Crystal record: Sn2CSe6 (C222)

This crystal was derived from Si2CO6 (C222; itself made from SiO2 by substitution) by replacing Si by Sn, then replacing O by Se.

Method
VASP relaxed the cell in PBE, with PBE PAW potentials (C, Se, Sn_d), a 520 eV cutoff, Gaussian smearing of 0.02 eV. A copy was also relaxed with r2SCAN (our DFT code) and PBEsol+D3(BJ) (our DFT code).

Computing times, on virtual CPUs of a shared Intel Xeon (Granite Rapids) server
Method | k-points | One run
PBE (VASP) | 4×4×3 | not given
PBEsol+D3(BJ) (our DFT code) | 4×4×3 | 25 s on 1 CPU
r2SCAN (our DFT code) | 4×4×3 | 48 s on 1 CPU
One run is the wall time to compute the 9-atom cell from scratch, at fixed geometry with those k-points, plus any analysis of its bands, orbitals and charges, which differs between methods.

A machine-learned potential finds that this structure, once disturbed, distorts and gains at least 67 meV per atom. The formation energy's elemental references include diamond-cubic C.

Properties
Method | Band gap (eV) | Formation energy (eV/atom) | Volume per atom (Å³)
PBE | 0.00 | 0.241 | 35.11
r2SCAN | 0.13 | 0.257 | 33.82
PBEsol+D3(BJ) | 0.00 | 0.382 | 31.47

It has no band gap in PBE. The machine-learned potential MACE-MPA-0+D3(BJ) has no result, as it relaxes the crystal to another structure.

Stability
In PBE it is unstable against its elements.

Structure
The crystal is orthorhombic (C222). Its primitive cell in JSON:
{"lattice_angstrom": [[3.3041, -6.5523, 0.0], [3.3041, 6.5523, 0.0], [0.0, 0.0, 7.2985]], "species": ["C", "Se", "Se", "Se", "Se", "Se", "Se", "Sn", "Sn"], "fractional": [[0.5, 0.5, 0.0], [0.1407, 0.8593, 0.5], [0.3455, 0.2101, 0.8565], [0.7899, 0.6545, 0.1435], [0.8593, 0.1407, 0.5], [0.6545, 0.7899, 0.8565], [0.2101, 0.3455, 0.1435], [0.5, 0.0, 0.6915], [0.0, 0.5, 0.3085]]}